Relaxed structures: Mo2STe3

In Mo2STe3, every Mo atom was replaced by V or W. Each began in the structure of Mo2STe3, and the atoms and the lattice relaxed within its symmetry.

V2STe3 (P-3m1), held on the lattice of Mo2STe3, spin-polarized, relaxed in rev-vdW-DF2 (VASP):
{"group": "P-3m1", "cell": {"a": 3.439, "c": 27.315}, "sites": [["S", "2d", "1/3", "2/3", 0.0549], ["Te", "2d", "1/3", "2/3", 0.1702], ["Te", "2d", "1/3", "2/3", 0.5655], ["Te", "2d", "1/3", "2/3", 0.6974], ["V", "2d", "1/3", "2/3", 0.3685], ["V", "2d", "1/3", "2/3", 0.8986]]}
